Monoclinic CdCrMnO4 from first principles

The starting structure is that of NaMn2O4 (I4_1/amd), with half of the Mn replaced by Cr and Na replaced by Cd in one ordered arrangement.

We optimised the atoms and lattice with plane-wave PBEsol in VASP, keeping the symmetry. For comparison we relaxed it with the machine-learned potential PET-OMat-S.

Computing times, on virtual CPUs of a shared server
Method | k-points | One run
PBEsol (VASP) | 6×6×6 | 4.5 min on 8 CPUs
PET-OMat-S | n/a | under 1 s on 1 CPU
One run is the wall time to compute the 14-atom cell from scratch, at fixed geometry with those k-points, plus any analysis of its bands, orbitals and charges, which differs between methods.

The formation energy's elemental references include antiferromagnetic fcc Mn. In PBEsol, the conduction edge lies off the points of symmetry and was only roughly located, which at times puts the electron mass 10% or more off. In PBEsol, the valence edge lies off the points of symmetry and was only roughly located, which at times puts the hole mass 10% or more off. Bulk CdCrMnO4 was computed with one antiparallel order, which can lower its symmetry. At its relaxed geometry under PBEsol, the parallel order ends about 80 meV per magnetic atom higher, and no other order was tried.

Monoclinic, C2/c (No. 15), with a = 8.255 Å, b = 8.539 Å, c = 6.020 Å, β = 131.1°
O 8f (0.015, 0.270, 0.486), 8f (0.290, 0.021, 0.562)
Cr 4b (0, 1/2, 0)
Mn 4d (1/4, 3/4, 0)
Cd 4e (0, 0.115, 3/4)

Mn has 6 O at 1.89 to 2.23 Å; Cr has 6 O at 1.97 to 2.01 Å; Cd has 4 O at 2.14 to 2.16 Å.

Property | PBEsol | PET-OMat-S
Band gap (eV) | 0.56 | n/a
Formation energy (eV/atom) | −1.654 | n/a
Volume per atom (Å³) | 11.41 | 12.23
Bulk modulus (GPa) | n/a | 144
Harmonic-mean electron mass (m_e) | 1.648 | n/a
Harmonic-mean hole mass (m_e) | 2.12 | n/a

In PBEsol the valence edge is mainly Mn d and O p.

At 0 K, PET-OMat-S finds no imaginary vibration at the zone centre.